Ba2BO3Br (P321)

This crystal was built from Pb2BO3Br (P321) by replacing Pb by Ba.

VASP relaxed the cell in r2SCAN, with PBE PAW potentials (B, O, Br, Ba_sv_GW), a 520 eV cutoff, Gaussian smearing of 0.02 eV. A copy was also relaxed with the hybrid HSE06 (VASP), PBEsol (VASP) and the machine-learned potential MACE-MPA-0.

Computing times, on virtual CPUs of a shared Intel Xeon server
Method | k-points | One run
r2SCAN (VASP) | 6×6×4 | 3.3 min on 1 CPU
PBEsol (VASP) | 6×6×4 | 80 s on 1 CPU
LAK (VASP) | 6×6×4 | 4.4 min on 1 CPU
HSE06 (VASP) | 3×3×2 | 7.9 min on 1 CPU
DD-r2SCANH (VASP) | 4×4×2 | 3.7 min on 4 CPUs
MACE-MPA-0 | n/a | under 1 s on 1 CPU
One run is the wall time to compute the 7-atom cell from scratch, at fixed geometry with those k-points, plus any analysis of its bands, orbitals and charges, which differs between methods. One run of DD-r2SCANH (VASP) leaves out the run for its permittivity. Semilocal runs correct the energies, forces and stresses of HSE06 (VASP) for a coarse k-mesh, and a single run's time leaves them out.

A machine-learned potential finds that this structure, once disturbed, distorts and gains at least 71 meV per atom. The formation energy's elemental references include the Br2 molecule. The HSE06 k-mesh is coarse, which can put its gap about 0.1 eV off.

The crystal is trigonal (P321). Its primitive cell in extended XYZ format, in Å:
7
Lattice="5.2638 0 0 -2.6319 4.5586 0 0 0 7.2758" pbc="T T T"
B 0 0 0
O 3.884 0 0
O -1.942 3.364 0
O 0.69 1.195 0
Br 0 0 3.638
Ba 0 3.039 1.514
Ba 2.632 1.52 5.762

Ba has 3 Br at 3.71 and 3 O at 2.48 Å; B has 2 Br at 3.64 and 3 O at 1.38 Å.

Property | r2SCAN | HSE06 | PBEsol | MACE-MPA-0
Band gap (eV) | 3.21 | 4.16 | 2.84 | n/a
Formation energy (eV/atom) | −2.897 | −2.785 | −2.712 | −2.758
Volume per atom (Å³) | 24.94 | 25.39 | 24.17 | 26.47
Harmonic-mean electron mass (m_e) | 0.522 | n/a | 0.495 | n/a
Long-wavelength refractive index | n/a | n/a | 1.74 | n/a
Highest TO phonon at Γ (cm⁻¹) | n/a | n/a | 1207 | 1184

In r2SCAN the gap is nearly direct; the valence edge is mainly O p. The hybrid DD-r2SCANH in the program VASP disagrees on the band gap, giving 5.68 eV.

At 0 K, r2SCAN finds it unstable against strain.